RbAgO (P4/nmm)

RbAgO was modelled from RbKO (P4/nmm) by replacing K by Ag.

How was it computed?
The geometry is from PBEsol (GPAW, 800 eV cutoff) under symmetry constraints. Single-point runs followed with the hybrid HSE06 (VASP). Values from the machine-learned potential MACE-MPA-0 follow a separate relaxation.

Computing times, on virtual CPUs of a shared server
Method | k-points | One run
PBEsol (GPAW) | 5×5×4 | 1.9 min on 2 CPUs
r2SCAN (Quantum ESPRESSO) | 5×5×4 | not given
HSE06 (VASP) | 3×3×2 | not given
MACE-MPA-0 | n/a | under 1 s on 1 CPU
One run is the wall time to compute the 6-atom cell from scratch, at fixed geometry with those k-points, plus any analysis of its bands, orbitals and charges, which differs between methods.

An atom moved by 0.9 Å as the cell relaxed, so its bonds may not be those that it was built with. A machine-learned potential finds that this structure, once disturbed, distorts and gains at least 205 meV per atom.

Where are the atoms?
The crystal is tetragonal (P4/nmm). Its primitive cell in fractional coordinates:
a, b, c = 4.647, 4.647, 6.919 Å; α, β, γ = 90°, 90°, 90°
O 0.5 0 0.8058
O 0 0.5 0.1942
Ag 0.5 0 0.5205
Ag 0 0.5 0.4795
Rb 0.5 0.5 0
Rb 0 0 0

What does the calculation predict?
Property | PBEsol | HSE06 | MACE-MPA-0
Band gap (eV) | 0.50 | 1.59 | n/a
Formation energy (eV/atom) | −0.229 | n/a | −0.404
Volume per atom (Å³) | 24.90 | n/a | 33.76
Highest TO phonon at Γ (cm⁻¹) | 572 | n/a | 543

In PBEsol the gap is indirect; the valence edge is mainly O p; the conduction edge is mainly Ag d and O p. Local-orbital LDA in the program SIESTA disagrees on the volume per atom, giving 22.00 Å³.

What has been measured?
A sample of this composition has been made, with a cell that fits I4/mmm (quoted by Crystallography Open Database entry 1509490, 1990).

What is known of its stability?
At 0 K, PBEsol finds it unstable, with imaginary vibration at the zone centre (down to 68i cm⁻¹).